Computed properties of Na4Li2ZnGa2 (Cm)

This crystal was derived from Na6ZnSn2 (C2/m) by replacing Sn by Ga, then replacing 33.3% of the Na by Li in an ordered pattern.

We optimised the atoms and lattice with plane-wave PBEsol in GPAW, keeping the symmetry. We then ran r2SCAN+D3(BJ) (VASP) on the result. For comparison we relaxed it with the machine-learned potential PET-OMat-S.

Computing times, on virtual CPUs of a shared server
Method | k-points | One run
PBEsol (GPAW) | 7×7×3 | 5.6 min on 2 CPUs
r2SCAN+D3(BJ) (VASP) | 7×7×3 | not given
PET-OMat-S | n/a | under 1 s on 1 CPU
One run is the wall time to compute the 9-atom cell from scratch, at fixed geometry with those k-points, plus any analysis of its bands, orbitals and charges, which differs between methods.

A machine-learned potential finds that this structure, once disturbed, distorts and gains at least 9 meV per atom. The density of states is a broadened average over interpolated bands, and can be 20% or more from the value at the Fermi level itself.

Method | Formation energy (eV/atom) | Volume per atom (Å³) | Density of states within 0.4 eV of E_F (states/eV per atom)
PBEsol | −0.007 | 23.30 | 0.40
PET-OMat-S | −0.029 | 23.90 | n/a
r2SCAN+D3(BJ) | n/a | n/a | 0.36

It has no band gap in PBEsol.

At 0 K, PET-OMat-S finds almost no stiffness against one strain.

data_Na4Li2ZnGa2
_symmetry_space_group_name_H-M 'Cm'
_symmetry_Int_Tables_number 8
_cell_length_a 8.805
_cell_length_b 5.152
_cell_length_c 9.76
_cell_angle_alpha 90
_cell_angle_beta 108.71
_cell_angle_gamma 90
loop_
_atom_site_label
_atom_site_fract_x
_atom_site_fract_y
_atom_site_fract_z
Na1 0.5907 0 0.7453
Li1 0.8137 0 0.4285
Na2 0.6907 0 0.0944
Na3 0.1958 0 0.5697
Na4 0.4281 0 0.2989
Li2 0.302 0 0.9173
Zn1 0.9888 0 0.9803
Ga1 0.919 0 0.7219
Ga2 0.0713 0 0.2436